Relaxed structures: Li2O

In Li2O, a fraction x of the Li atoms was replaced by Na. Every composition used one cell of 12 atoms with 8 of these sites, and the atoms and the lattice relaxed.

Li2O (P42/mnm), relaxed in BEEF-vdW (VASP):
{"group": "P4_2/mnm", "cell": {"a": 4.321, "c": 3.087}, "sites": [["Li", "4f", 0.1887, 0.8113, 0.5], ["O", "2a", 0, 0, 0]]}

Li2O (P42/mnm), relaxed in r2SCAN+rVV10 (our DFT code):
{"group": "P4_2/mnm", "cell": {"a": 4.266, "c": 3.057}, "sites": [["Li", "4f", 0.1879, 0.8121, 0.5], ["O", "2a", 0, 0, 0]]}

NaLi7O4 (Imm2), relaxed in PBEsol (our DFT code):
{"group": "Imm2", "cell": {"a": 6.018, "b": 6.242, "c": 6.483}, "sites": [["Li", "2a", 0, 0, 0.3169], ["Li", "2b", 0, 0.5, 0.3017], ["Li", "2b", 0, 0.5, 0.6727], ["Li", "8e", 0.1887, 0.2469, 0.0075], ["Na", "2a", 0, 0, 0.6989], ["O", "2a", 0, 0, 0.0316], ["O", "2b", 0, 0.5, 0.9925], ["O", "4d", 0, 0.2626, 0.4778]]}

NaLi7O4 (Imm2), relaxed in r2SCAN (our DFT code):
{"group": "Imm2", "cell": {"a": 6.004, "b": 6.247, "c": 6.472}, "sites": [["Li", "2a", 0, 0, 0.3172], ["Li", "2b", 0, 0.5, 0.3021], ["Li", "2b", 0, 0.5, 0.672], ["Li", "8e", 0.1883, 0.2469, 0.0077], ["Na", "2a", 0, 0, 0.6982], ["O", "2a", 0, 0, 0.0314], ["O", "2b", 0, 0.5, 0.9927], ["O", "4d", 0, 0.2625, 0.4778]]}

NaLi7O4 (Imm2), relaxed in HISS (our DFT code):
{"group": "Imm2", "cell": {"a": 5.973, "b": 6.219, "c": 6.442}, "sites": [["Li", "2a", 0, 0, 0.3174], ["Li", "2b", 0, 0.5, 0.3025], ["Li", "2b", 0, 0.5, 0.671], ["Li", "8e", 0.188, 0.247, 0.0078], ["Na", "2a", 0, 0, 0.6981], ["O", "2a", 0, 0, 0.0313], ["O", "2b", 0, 0.5, 0.9927], ["O", "4d", 0, 0.2626, 0.4779]]}

NaLiO (Cmmm), relaxed in HSE06 (our DFT code):
{"group": "Cmmm", "cell": {"a": 5.996, "b": 7.521, "c": 3.323}, "sites": [["Li", "4g", 0.1905, 0.5, 0], ["Na", "4j", 0, 0.1925, 0.5], ["O", "2a", 0, 0, 0], ["O", "2c", 0, 0.5, 0.5]]}

NaLiO (Cmmm), relaxed in PBEsol (our DFT code):
{"group": "Cmmm", "cell": {"a": 6.028, "b": 7.543, "c": 3.321}, "sites": [["Li", "4g", 0.1908, 0.5, 0], ["Na", "4j", 0, 0.1934, 0.5], ["O", "2a", 0, 0, 0], ["O", "2c", 0, 0.5, 0.5]]}

NaLiO (Cmmm), relaxed in r2SCAN (our DFT code):
{"group": "Cmmm", "cell": {"a": 6.006, "b": 7.518, "c": 3.326}, "sites": [["Li", "4g", 0.1904, 0.5, 0], ["Na", "4j", 0, 0.1929, 0.5], ["O", "2a", 0, 0, 0], ["O", "2c", 0, 0.5, 0.5]]}

NaLiO (Cmmm), relaxed in BEEF-vdW (VASP):
{"group": "Cmmm", "cell": {"a": 6.076, "b": 7.66, "c": 3.365}, "sites": [["Li", "4g", 0.1914, 0.5, 0], ["Na", "4j", 0, 0.1935, 0.5], ["O", "2a", 0, 0, 0], ["O", "2c", 0, 0.5, 0.5]]}

NaLiO (Cmmm), relaxed in r2SCAN+rVV10 (our DFT code):
{"group": "Cmmm", "cell": {"a": 5.986, "b": 7.494, "c": 3.319}, "sites": [["Li", "4g", 0.1902, 0.5, 0], ["Na", "4j", 0, 0.1931, 0.5], ["O", "2a", 0, 0, 0], ["O", "2c", 0, 0.5, 0.5]]}

NaLiO (Cmmm), relaxed in HISS (our DFT code):
{"group": "Cmmm", "cell": {"a": 5.969, "b": 7.482, "c": 3.315}, "sites": [["Li", "4g", 0.1902, 0.5, 0], ["Na", "4j", 0, 0.1923, 0.5], ["O", "2a", 0, 0, 0], ["O", "2c", 0, 0.5, 0.5]]}

Na7LiO4 (Imm2), relaxed in HSE06 (our DFT code):
{"group": "Imm2", "cell": {"a": 7.114, "b": 7.374, "c": 7.023}, "sites": [["Li", "2b", 0, 0.5, 0.1861], ["Na", "2a", 0, 0, 0.3218], ["Na", "2a", 0, 0, 0.6983], ["Na", "2b", 0, 0.5, 0.8049], ["Na", "8e", 0.2475, 0.1906, 0.9912], ["O", "2a", 0, 0, 0.0102], ["O", "2b", 0, 0.5, 0.4722], ["O", "4c", 0.2356, 0.5, 0.0208]]}

Na7LiO4 (Imm2), relaxed in PBEsol (our DFT code):
{"group": "Imm2", "cell": {"a": 7.104, "b": 7.403, "c": 7.055}, "sites": [["Li", "2b", 0, 0.5, 0.1863], ["Na", "2a", 0, 0, 0.3211], ["Na", "2a", 0, 0, 0.699], ["Na", "2b", 0, 0.5, 0.8036], ["Na", "8e", 0.2476, 0.1914, 0.9917], ["O", "2a", 0, 0, 0.0103], ["O", "2b", 0, 0.5, 0.4714], ["O", "4c", 0.2354, 0.5, 0.0208]]}

Na7LiO4 (Imm2), relaxed in r2SCAN (our DFT code):
{"group": "Imm2", "cell": {"a": 7.116, "b": 7.368, "c": 7.02}, "sites": [["Li", "2b", 0, 0.5, 0.1864], ["Na", "2a", 0, 0, 0.3222], ["Na", "2a", 0, 0, 0.6982], ["Na", "2b", 0, 0.5, 0.8046], ["Na", "8e", 0.2476, 0.1907, 0.9908], ["O", "2a", 0, 0, 0.0104], ["O", "2b", 0, 0.5, 0.4724], ["O", "4c", 0.2356, 0.5, 0.0212]]}

Na7LiO4 (Imm2), relaxed in HISS (our DFT code):
{"group": "Imm2", "cell": {"a": 7.096, "b": 7.329, "c": 6.981}, "sites": [["Li", "2b", 0, 0.5, 0.1861], ["Na", "2a", 0, 0, 0.3224], ["Na", "2a", 0, 0, 0.698], ["Na", "2b", 0, 0.5, 0.8054], ["Na", "8e", 0.2475, 0.1902, 0.9907], ["O", "2a", 0, 0, 0.0103], ["O", "2b", 0, 0.5, 0.4731], ["O", "4c", 0.2358, 0.5, 0.0209]]}

Na2O (P42/mnm), relaxed in HSE06 (our DFT code):
{"group": "P4_2/mnm", "cell": {"a": 5.197, "c": 3.635}, "sites": [["Na", "4f", 0.19, 0.81, 0.5], ["O", "2a", 0, 0, 0]]}

Na2O (P42/mnm), relaxed in BEEF-vdW (VASP):
{"group": "P4_2/mnm", "cell": {"a": 5.291, "c": 3.699}, "sites": [["Na", "4f", 0.1895, 0.8105, 0.5], ["O", "2a", 0, 0, 0]]}

Na2O (P42/mnm), relaxed in r2SCAN+rVV10 (our DFT code):
{"group": "P4_2/mnm", "cell": {"a": 5.173, "c": 3.626}, "sites": [["Na", "4f", 0.1902, 0.8098, 0.5], ["O", "2a", 0, 0, 0]]}

Na2O (P42/mnm), relaxed in HISS (our DFT code):
{"group": "P4_2/mnm", "cell": {"a": 5.166, "c": 3.625}, "sites": [["Na", "4f", 0.1897, 0.8103, 0.5], ["O", "2a", 0, 0, 0]]}
